Relaxed structures: InGa3As4

Films of InGa3As4 with (010) faces were cut to different thicknesses. Each has the bulk's composition, and bare surfaces. Indices refer to the conventional cell of the ordered crystal (Cm). On the hexagonal axes of the simpler crystal in which Ga and In aren't told apart, (010) is of the type {11-20}. The in-plane lattice was held at the bulk's, and all atoms relaxed.

InGa3As4 (Cm), relaxed in PBE (VASP):
{"group": "Cm", "cell": {"a": 15.374, "b": 4.132, "c": 7.162, "beta": 117.61}, "sites": [["As", "2a", 0.0626, 0, 0.3833], ["As", "2a", 0.0706, 0.5, 0.9165], ["As", "2a", 0.3052, 0.5, 0.4744], ["As", "2a", 0.3139, 0, 0.9783], ["Ga", "2a", 0.0002, 0.5, 0.1642], ["Ga", "2a", 0.2465, 0, 0.5802], ["Ga", "2a", 0.2536, 0.5, 0.0875], ["In", "2a", 0.4993, 0.5, 0.6676]]}

The (010) surface of InGa3As4 (Cm), 4.1 Å film, relaxed in PBE (VASP):
16
Lattice="13.6236 -0.0026 0 -0.0179 7.1615 0 0 0 15.0701" pbc="T T F"
As 4.277 6.044 6.088
As 0.953 1.005 6.196
As 7.926 1.192 6.245
As 11.182 6.068 6.587
Ga 3.26 0.896 7.021
In 6.664 6.229 7.166
Ga 13.519 6.261 7.333
Ga 10.075 0.94 7.388
Ga 6.716 2.682 7.737
Ga 3.254 4.522 7.682
In 13.485 2.647 7.904
Ga 10.063 4.476 8.049
As 4.379 2.488 8.483
As 1.106 4.774 8.825
As 7.755 4.585 8.874
As 11.097 2.462 8.983

The (010) surface of InGa3As4 (Cm), 6.2 Å film, relaxed in PBE (VASP):
24
Lattice="13.6236 -0.0026 0 -0.0179 7.1615 0 0 0 17.1402" pbc="T T F"
As 0.954 1.272 6.194
As 7.753 1.439 6.29
As 4.12 5.748 6.291
As 11.107 5.905 6.358
In 6.641 6.268 6.796
Ga 3.239 0.778 6.931
Ga 10.045 0.875 6.935
Ga 13.465 6.368 6.913
Ga 6.998 2.25 8.57
In 0.151 2.279 8.57
As 4.365 2.349 8.57
As 11.088 2.452 8.57
As 7.834 4.661 8.57
Ga 3.529 4.84 8.57
As 0.961 4.857 8.57
Ga 10.369 4.916 8.57
Ga 3.239 0.778 10.209
Ga 10.045 0.875 10.205
Ga 13.465 6.368 10.227
In 6.641 6.268 10.344
As 4.12 5.748 10.849
As 11.107 5.905 10.783
As 0.954 1.272 10.946
As 7.753 1.439 10.85

The (010) surface of InGa3As4 (Cm), 8.3 Å film, relaxed in PBE (VASP):
32
Lattice="13.6236 -0.0026 0 -0.0179 7.1615 0 0 0 19.2102" pbc="T T F"
As 0.926 1.207 6.149
As 7.763 1.402 6.271
As 4.112 5.822 6.256
As 11.103 5.919 6.467
In 6.602 6.298 6.907
Ga 3.196 0.804 6.974
Ga 9.992 0.844 7.092
Ga 13.444 6.378 7.051
In 0.092 2.321 8.423
Ga 6.921 2.329 8.436
Ga 3.464 4.813 8.443
As 4.336 2.398 8.513
As 7.812 4.669 8.578
As 0.936 4.845 8.629
Ga 10.331 4.82 8.577
As 11.059 2.405 8.666
As 4.238 5.987 10.544
As 1.009 1.089 10.632
Ga 3.528 1.241 10.633
As 7.756 1.263 10.581
As 11.139 5.977 10.697
Ga 10.285 1.231 10.767
Ga 0.1 5.911 10.774
In 6.895 5.901 10.787
Ga 3.171 4.426 12.118
Ga 6.642 2.798 12.159
Ga 9.999 4.383 12.236
In 13.423 2.716 12.304
As 4.3 2.339 12.743
As 0.942 4.984 12.939
As 10.932 2.24 12.954
As 7.729 4.787 13.062

The (010) surface of InGa3As4 (Cm), 10.4 Å film, relaxed in PBE (VASP):
40
Lattice="13.6236 -0.0026 0 -0.0179 7.1615 0 0 0 21.2803" pbc="T T F"
As 0.933 1.247 6.155
As 7.721 1.408 6.312
As 4.068 5.797 6.328
As 11.097 5.932 6.425
In 6.569 6.292 6.877
Ga 3.177 0.796 7.019
Ga 13.439 6.404 7
Ga 9.973 0.844 7.055
In 0.081 2.332 8.441
Ga 6.898 2.311 8.502
As 7.814 4.639 8.49
Ga 3.445 4.801 8.533
Ga 10.322 4.84 8.54
As 4.322 2.386 8.575
As 11.048 2.431 8.598
As 0.918 4.853 8.579
As 0.993 1.129 10.64
Ga 3.508 1.161 10.64
Ga 10.252 1.217 10.64
As 7.73 1.272 10.64
As 4.228 5.917 10.64
In 6.895 5.901 10.64
Ga 0.042 5.974 10.64
As 11.113 5.991 10.64
As 4.322 2.386 12.705
As 11.048 2.431 12.682
Ga 3.445 4.801 12.748
Ga 10.322 4.84 12.74
As 0.918 4.853 12.701
In 0.081 2.332 12.839
Ga 6.898 2.311 12.778
As 7.814 4.639 12.79
Ga 9.973 0.844 14.225
Ga 3.177 0.796 14.261
Ga 13.439 6.404 14.28
In 6.569 6.292 14.404
As 11.097 5.932 14.856
As 7.721 1.408 14.969
As 4.068 5.797 14.952
As 0.933 1.247 15.126
